Rb2YScSe4 (P2/m)

The starting structure is a calculated one from the Alexandria database (agm004815506).

We optimised the atoms and lattice with plane-wave r2SCAN in our DFT code, keeping the symmetry. We then ran G0W0@PBEsol (VASP) on the result. For comparison we relaxed it with PBEsol (our DFT code).

Computing times, on virtual CPUs of a shared AMD EPYC server
Method | k-points | One run
r2SCAN (our DFT code) | 4×7×4 | 75 s on 1 CPU
PBEsol (our DFT code) | 4×7×4 | 47 s on 1 CPU
MS2 (VASP) | 4×7×4 | not given
mTASK (VASP) | 4×7×4 | not given
HSE06 (VASP) | 2×4×2 | not given
DD-r2SCANH (VASP) | 2×4×2 | not given
G0W0@PBEsol (VASP) | 2×4×2 | not given
evGW@r2SCAN (VASP) | 2×3×2 | not given
One run is the wall time to compute the 8-atom cell from scratch, at fixed geometry with those k-points, plus any analysis of its bands, orbitals and charges, which differs between methods. One run of DD-r2SCANH (VASP) leaves out the run for its permittivity.

The G0W0@PBEsol gap is rough, as its basis and k-mesh aren't fully converged.

The crystal is monoclinic (P2/m). Its primitive cell in JSON:
{"lattice_angstrom": [[-2.0541, 0.0, -6.8434], [0.0, 4.1257, 0.0], [8.2696, 0.0, 0.0023]], "species": ["Sc", "Se", "Se", "Se", "Se", "Rb", "Rb", "Y"], "fractional": [[0.5, 0.0, 0.5], [0.2421, 0.0, 0.6936], [0.7579, 0.0, 0.3064], [0.2808, 0.5, 0.3112], [0.7192, 0.5, 0.6888], [0.0, 0.0, 0.0], [0.5, 0.5, 0.0], [0.0, 0.5, 0.5]]}

Rb has 6 Se at 3.37 to 3.45 Å; Y has 6 Se at 2.87 Å; Sc has 6 Se at 2.77 to 2.78 Å.

At 0 K, r2SCAN finds no imaginary vibration at the zone centre.

Property | r2SCAN | G0W0@PBEsol | PBEsol
Band gap (eV) | 1.97 | 3.01 | 1.46
Formation energy (eV/atom) | −1.945 | n/a | −1.677
Volume per atom (Å³) | 29.18 | n/a | 28.12
Mean static permittivity | 12.9 | n/a | 14.3
Bulk modulus (GPa) | n/a | n/a | 41
Harmonic-mean hole mass (m_e) | 0.45 | n/a | 0.39

In r2SCAN the valence edge is mainly Se p; the conduction edge is mainly Sc d. evGW@r2SCAN tends to overestimate gaps. The self-consistent evGW@r2SCAN in the program VASP gives a band gap of 3.82 eV.